Computed properties of IrRh6In (P4/mmm)

IrRh6In was built from IrRh6Zn (P4/mmm) by replacing Zn by In.

The geometry is from r2SCAN (our DFT code, 500 eV cutoff) under symmetry constraints. Values from the hybrid HSE06 (our DFT code), PBEsol (our DFT code) and the machine-learned potential PET-OMAD-S follow a separate relaxation.

Computing times, on virtual CPUs of a shared AMD EPYC server
Method | k-points | One run
r2SCAN (our DFT code) | 11×11×5 | 50 s on 1 CPU
PBEsol (our DFT code) | 11×11×5 | 34 s on 1 CPU
TM (VASP) | 11×11×5 | not given
r2SCAN+SOC (our DFT code) | 11×11×5 | 70 s on 2 CPUs
HSE06 (our DFT code) | 9×9×4 | 45 s on 6 CPUs
PET-OMAD-S | n/a | under 1 s on 1 CPU
One run is the wall time to compute the 8-atom cell from scratch, at fixed geometry with those k-points, plus any analysis of its bands, orbitals and charges, which differs between methods.

HSE06 tends to make a metal's bands too wide and its moments too large, so a GGA is often nearer to measurement. The density of states is a broadened average over interpolated bands, and can be 20% or more from the value at the Fermi level itself. A review of the runs doubts the density of states, as the average over energy may be far from the value at the Fermi level itself, and can even change the other way.

data_IrRh6In
_symmetry_space_group_name_H-M 'P4/mmm'
_symmetry_Int_Tables_number 123
_cell_length_a 3.85
_cell_length_b 3.85
_cell_length_c 7.799
_cell_angle_alpha 90
_cell_angle_beta 90
_cell_angle_gamma 90
loop_
_atom_site_label
_atom_site_fract_x
_atom_site_fract_y
_atom_site_fract_z
In1 0.5 0.5 0.5
Rh1 0 0 0
Rh2 0 0 0.5
Rh3 0 0.5 0.237
Ir1 0.5 0.5 0

Property | r2SCAN | HSE06 | PBEsol | PET-OMAD-S
Formation energy (eV/atom) | −0.122 | −0.170 | −0.095 | −0.092
Volume per atom (Å³) | 14.45 | 14.23 | 14.23 | 14.20
Bulk modulus (GPa) | 252 | 261 | 262 | 255
Density of states at E_F (states/eV per atom) | 0.83 | 0.56 | 0.87 | n/a
Shear modulus (GPa) | 129 | 140 | 135 | 131
Debye temperature from elasticity (K) | 424 | 441 | 433 | 427
Highest phonon at Γ (cm⁻¹) | n/a | 242 | 241 | 239

It has no band gap in r2SCAN, and the states at the Fermi level are mainly Rh d. It has none in HSE06 either.

At 0 K, PBEsol finds no imaginary vibration at the zone centre.